Relaxed structures: C10H7Br2NO3S

In C10H7Br2NO3S, every Br atom was replaced by F, Cl or I. Each began in the structure of C10H7Br2NO3S, and the atoms and the lattice relaxed within its symmetry.

C10H7Br2NO3S (P-1), relaxed in HSE06+D3 (VASP):
{"group": "P-1", "cell": {"a": 4.832, "b": 7.33, "c": 18.143, "alpha": 88.22, "beta": 89.33, "gamma": 74.8}, "sites": [["Br", "2i", 0.1689, 0.1978, 0.5082], ["Br", "2i", 0.3246, 0.4167, 0.7369], ["C", "2i", 0.0987, 0.9512, 0.1887], ["C", "2i", 0.1496, 0.0487, 0.3179], ["C", "2i", 0.184, 0.7656, 0.0724], ["C", "2i", 0.2556, 0.9193, 0.1168], ["C", "2i", 0.2729, 0.1915, 0.3495], ["C", "2i", 0.2962, 0.2623, 0.4171], ["C", "2i", 0.3336, 0.7487, 0.9979], ["C", "2i", 0.3368, 0.2064, 0.2215], ["C", "2i", 0.3894, 0.2827, 0.2919], ["C", "2i", 0.4971, 0.5777, 0.6848], ["H", "2i", 0.0481, 0.2018, 0.9351], ["H", "2i", 0.2034, 0.0545, 0.086], ["H", "2i", 0.2445, 0.6305, 0.1032], ["H", "2i", 0.27, 0.6474, 0.9635], ["H", "2i", 0.2847, 0.8841, 0.9675], ["H", "2i", 0.4335, 0.2981, 0.9965], ["H", "2i", 0.4855, 0.8894, 0.1277], ["N", "2i", 0.1914, 0.0651, 0.24], ["O", "2i", 0.0412, 0.9368, 0.3489], ["O", "2i", 0.0984, 0.1154, 0.7946], ["O", "2i", 0.3896, 0.2552, 0.16], ["S", "2i", 0.4639, 0.4408, 0.4087]]}

C10H7Br2NO3S (P-1), relaxed in rVV10 (our DFT code):
{"group": "P-1", "cell": {"a": 4.74, "b": 7.234, "c": 18.086, "alpha": 92.14, "beta": 90.18, "gamma": 106.95}, "sites": [["Br", "2i", 0.1659, 0.8034, 0.5121], ["Br", "2i", 0.3169, 0.5918, 0.7359], ["C", "2i", 0.0993, 0.05, 0.1887], ["C", "2i", 0.153, 0.9524, 0.3199], ["C", "2i", 0.1881, 0.2379, 0.071], ["C", "2i", 0.2584, 0.0815, 0.1162], ["C", "2i", 0.279, 0.8088, 0.3517], ["C", "2i", 0.3002, 0.7366, 0.4201], ["C", "2i", 0.3401, 0.254, 0.996], ["C", "2i", 0.3424, 0.7901, 0.2222], ["C", "2i", 0.3969, 0.716, 0.2937], ["C", "2i", 0.4898, 0.4261, 0.6829], ["H", "2i", 0.0522, 0.7972, 0.9371], ["H", "2i", 0.1983, 0.9414, 0.0849], ["H", "2i", 0.2566, 0.3776, 0.1023], ["H", "2i", 0.276, 0.3558, 0.9608], ["H", "2i", 0.2853, 0.1134, 0.9656], ["H", "2i", 0.4184, 0.6955, 0.9977], ["H", "2i", 0.4967, 0.1139, 0.1273], ["N", "2i", 0.1925, 0.9342, 0.2406], ["O", "2i", 0.0448, 0.0674, 0.3509], ["O", "2i", 0.1007, 0.8819, 0.7945], ["O", "2i", 0.3937, 0.7391, 0.1601], ["S", "2i", 0.4689, 0.5524, 0.4122]]}

C10H7Br2NO3S (P-1), relaxed in r2SCAN+D3(BJ) (our DFT code):
{"group": "P-1", "cell": {"a": 4.765, "b": 7.249, "c": 18.068, "alpha": 88.11, "beta": 89.69, "gamma": 73.24}, "sites": [["Br", "2i", 0.1678, 0.1987, 0.5096], ["Br", "2i", 0.3211, 0.4137, 0.737], ["C", "2i", 0.1, 0.9507, 0.1885], ["C", "2i", 0.1523, 0.0485, 0.3187], ["C", "2i", 0.1872, 0.7643, 0.0713], ["C", "2i", 0.258, 0.9193, 0.1161], ["C", "2i", 0.2778, 0.1912, 0.3503], ["C", "2i", 0.2994, 0.2633, 0.4183], ["C", "2i", 0.3373, 0.748, 0.9963], ["C", "2i", 0.3426, 0.2067, 0.2215], ["C", "2i", 0.3958, 0.2821, 0.2924], ["C", "2i", 0.4917, 0.5767, 0.6843], ["H", "2i", 0.0499, 0.2006, 0.936], ["H", "2i", 0.1997, 0.0577, 0.0853], ["H", "2i", 0.2538, 0.6261, 0.1022], ["H", "2i", 0.2734, 0.6473, 0.9613], ["H", "2i", 0.2838, 0.8871, 0.9665], ["H", "2i", 0.4246, 0.3019, 0.9981], ["H", "2i", 0.493, 0.8877, 0.1268], ["N", "2i", 0.1933, 0.0654, 0.2401], ["O", "2i", 0.0438, 0.9362, 0.3496], ["O", "2i", 0.0971, 0.1164, 0.7946], ["O", "2i", 0.3956, 0.2553, 0.1599], ["S", "2i", 0.4678, 0.4445, 0.4102]]}

C10H7F2NO3S (P-1), relaxed in rVV10 (our DFT code):
{"group": "P-1", "cell": {"a": 4.488, "b": 7.056, "c": 17.505, "alpha": 100.56, "beta": 90.5, "gamma": 106.29}, "sites": [["C", "2i", 0.007, 0.2456, 0.0986], ["C", "2i", 0.0119, 0.5818, 0.3134], ["C", "2i", 0.0956, 0.9188, 0.7828], ["C", "2i", 0.123, 0.7578, 0.983], ["C", "2i", 0.215, 0.9102, 0.8624], ["C", "2i", 0.258, 0.0286, 0.655], ["C", "2i", 0.2675, 0.7248, 0.2984], ["C", "2i", 0.3676, 0.7467, 0.4306], ["C", "2i", 0.3985, 0.8091, 0.2311], ["C", "2i", 0.4727, 0.8199, 0.3659], ["F", "2i", 0.2303, 0.5306, 0.735], ["F", "2i", 0.494, 0.2046, 0.4979], ["H", "2i", 0.0465, 0.3406, 0.9861], ["H", "2i", 0.0515, 0.3969, 0.1344], ["H", "2i", 0.1869, 0.9102, 0.0187], ["H", "2i", 0.2337, 0.2146, 0.0948], ["H", "2i", 0.2641, 0.0621, 0.8985], ["H", "2i", 0.3333, 0.7065, 0.9806], ["H", "2i", 0.4436, 0.8822, 0.8567], ["N", "2i", 0.3095, 0.0435, 0.7386], ["O", "2i", 0.0413, 0.9123, 0.6131], ["O", "2i", 0.1657, 0.1731, 0.2459], ["O", "2i", 0.2927, 0.7643, 0.1638], ["S", "2i", 0.013, 0.5567, 0.4112]]}

C10H7F2NO3S (P-1), relaxed in r2SCAN+D3(BJ) (our DFT code):
{"group": "P-1", "cell": {"a": 4.52, "b": 7.133, "c": 17.447, "alpha": 101.29, "beta": 90.94, "gamma": 107.26}, "sites": [["C", "2i", 0.0006, 0.2455, 0.1026], ["C", "2i", 0.0047, 0.4085, 0.6885], ["C", "2i", 0.1097, 0.9129, 0.7797], ["C", "2i", 0.1221, 0.7616, 0.98], ["C", "2i", 0.2235, 0.9099, 0.8604], ["C", "2i", 0.2525, 0.733, 0.2977], ["C", "2i", 0.2676, 0.0259, 0.6541], ["C", "2i", 0.3569, 0.75, 0.4293], ["C", "2i", 0.3821, 0.8198, 0.2317], ["C", "2i", 0.4613, 0.8242, 0.3655], ["F", "2i", 0.2461, 0.5185, 0.7373], ["F", "2i", 0.4949, 0.7962, 0.5002], ["H", "2i", 0.0413, 0.3955, 0.1387], ["H", "2i", 0.0464, 0.3397, 0.9911], ["H", "2i", 0.1776, 0.9124, 0.0164], ["H", "2i", 0.2261, 0.2189, 0.1012], ["H", "2i", 0.2686, 0.0609, 0.8964], ["H", "2i", 0.3344, 0.7181, 0.9795], ["H", "2i", 0.4515, 0.8868, 0.8571], ["N", "2i", 0.3235, 0.0368, 0.737], ["O", "2i", 0.0469, 0.9149, 0.6117], ["O", "2i", 0.1472, 0.1825, 0.2504], ["O", "2i", 0.2723, 0.78, 0.1649], ["S", "2i", 0.0005, 0.4353, 0.5917]]}

C10H7Cl2NO3S (P-1), relaxed in rVV10 (our DFT code):
{"group": "P-1", "cell": {"a": 4.659, "b": 7.082, "c": 18.233, "alpha": 86.74, "beta": 88.54, "gamma": 71.66}, "sites": [["C", "2i", 0.1015, 0.9491, 0.1931], ["C", "2i", 0.1504, 0.0467, 0.3228], ["C", "2i", 0.2008, 0.7611, 0.0758], ["C", "2i", 0.264, 0.9207, 0.1202], ["C", "2i", 0.2734, 0.1935, 0.3531], ["C", "2i", 0.2953, 0.2635, 0.4208], ["C", "2i", 0.339, 0.2157, 0.2243], ["C", "2i", 0.3492, 0.7524, 0.9997], ["C", "2i", 0.3897, 0.2907, 0.2947], ["C", "2i", 0.4977, 0.5652, 0.683], ["Cl", "2i", 0.1729, 0.1968, 0.5045], ["Cl", "2i", 0.3357, 0.4142, 0.733], ["H", "2i", 0.0449, 0.2058, 0.9297], ["H", "2i", 0.1959, 0.0663, 0.0895], ["H", "2i", 0.2816, 0.8994, 0.9705], ["H", "2i", 0.2818, 0.6153, 0.1059], ["H", "2i", 0.2881, 0.6491, 0.9652], ["H", "2i", 0.4026, 0.2973, 0.9968], ["H", "2i", 0.4925, 0.112, 0.8701], ["N", "2i", 0.1903, 0.0681, 0.2438], ["O", "2i", 0.0446, 0.9279, 0.3549], ["O", "2i", 0.0968, 0.1234, 0.7884], ["O", "2i", 0.3937, 0.2685, 0.1623], ["S", "2i", 0.4625, 0.4532, 0.4121]]}

C10H7Cl2NO3S (P-1), relaxed in r2SCAN+D3(BJ) (our DFT code):
{"group": "P-1", "cell": {"a": 4.681, "b": 7.094, "c": 18.279, "alpha": 87.15, "beta": 87.62, "gamma": 71.65}, "sites": [["C", "2i", 0.1058, 0.9477, 0.1941], ["C", "2i", 0.1527, 0.0462, 0.3222], ["C", "2i", 0.2029, 0.761, 0.0773], ["C", "2i", 0.2657, 0.9199, 0.121], ["C", "2i", 0.2756, 0.1919, 0.352], ["C", "2i", 0.2967, 0.2627, 0.419], ["C", "2i", 0.3442, 0.7546, 0.0006], ["C", "2i", 0.3449, 0.2093, 0.2242], ["C", "2i", 0.3935, 0.2862, 0.2938], ["C", "2i", 0.4948, 0.5706, 0.6843], ["Cl", "2i", 0.1738, 0.1996, 0.5021], ["Cl", "2i", 0.3346, 0.4217, 0.7341], ["H", "2i", 0.0401, 0.2077, 0.926], ["H", "2i", 0.1963, 0.064, 0.0911], ["H", "2i", 0.2709, 0.9004, 0.9725], ["H", "2i", 0.2857, 0.6506, 0.9669], ["H", "2i", 0.287, 0.6164, 0.1061], ["H", "2i", 0.4104, 0.291, 0.9981], ["H", "2i", 0.4938, 0.111, 0.8708], ["N", "2i", 0.1954, 0.0652, 0.244], ["O", "2i", 0.0453, 0.9309, 0.3542], ["O", "2i", 0.0897, 0.1236, 0.787], ["O", "2i", 0.4029, 0.2587, 0.1628], ["S", "2i", 0.4644, 0.4488, 0.4098]]}

C10H7I2NO3S (P-1), relaxed in rVV10 (our DFT code):
{"group": "P-1", "cell": {"a": 4.692, "b": 7.842, "c": 17.443, "alpha": 85.6, "beta": 84.95, "gamma": 76.08}, "sites": [["C", "2i", 0.0688, 0.8963, 0.8272], ["C", "2i", 0.0905, 0.7235, 0.9567], ["C", "2i", 0.1424, 0.019, 0.69], ["C", "2i", 0.209, 0.858, 0.903], ["C", "2i", 0.2419, 0.691, 0.0324], ["C", "2i", 0.2731, 0.1628, 0.6559], ["C", "2i", 0.2985, 0.2484, 0.5845], ["C", "2i", 0.3305, 0.1465, 0.7898], ["C", "2i", 0.3869, 0.2369, 0.7153], ["C", "2i", 0.4998, 0.6204, 0.3093], ["H", "2i", 0.1235, 0.5997, 0.9277], ["H", "2i", 0.1488, 0.2288, 0.0316], ["H", "2i", 0.1517, 0.5992, 0.0725], ["H", "2i", 0.1799, 0.9832, 0.9306], ["H", "2i", 0.2155, 0.8133, 0.0617], ["H", "2i", 0.4492, 0.8152, 0.8904], ["H", "2i", 0.4799, 0.6366, 0.0228], ["I", "2i", 0.1687, 0.202, 0.4782], ["I", "2i", 0.3292, 0.4505, 0.2499], ["N", "2i", 0.1773, 0.0147, 0.7722], ["O", "2i", 0.0314, 0.9191, 0.659], ["O", "2i", 0.128, 0.1692, 0.1896], ["O", "2i", 0.3857, 0.176, 0.8536], ["S", "2i", 0.4643, 0.4217, 0.5923]]}

C10H7I2NO3S (P-1), relaxed in r2SCAN+D3(BJ) (our DFT code):
{"group": "P-1", "cell": {"a": 4.741, "b": 7.875, "c": 17.391, "alpha": 86.32, "beta": 85.53, "gamma": 76.37}, "sites": [["C", "2i", 0.0664, 0.9073, 0.8263], ["C", "2i", 0.1009, 0.7266, 0.9513], ["C", "2i", 0.1397, 0.0267, 0.6907], ["C", "2i", 0.2094, 0.8662, 0.9011], ["C", "2i", 0.2497, 0.6915, 0.0269], ["C", "2i", 0.2704, 0.1683, 0.6574], ["C", "2i", 0.2977, 0.2511, 0.5863], ["C", "2i", 0.3239, 0.1535, 0.7909], ["C", "2i", 0.3822, 0.2422, 0.717], ["C", "2i", 0.4958, 0.3824, 0.6928], ["H", "2i", 0.1345, 0.2312, 0.0373], ["H", "2i", 0.1397, 0.6067, 0.9197], ["H", "2i", 0.1695, 0.5935, 0.0638], ["H", "2i", 0.1762, 0.9876, 0.9313], ["H", "2i", 0.2135, 0.8094, 0.0593], ["H", "2i", 0.4448, 0.8292, 0.888], ["H", "2i", 0.4844, 0.6452, 0.0172], ["I", "2i", 0.1701, 0.2033, 0.4809], ["I", "2i", 0.335, 0.4497, 0.248], ["N", "2i", 0.1736, 0.0241, 0.7724], ["O", "2i", 0.0308, 0.9285, 0.6592], ["O", "2i", 0.1297, 0.1549, 0.1908], ["O", "2i", 0.376, 0.1832, 0.8547], ["S", "2i", 0.4629, 0.4212, 0.5949]]}
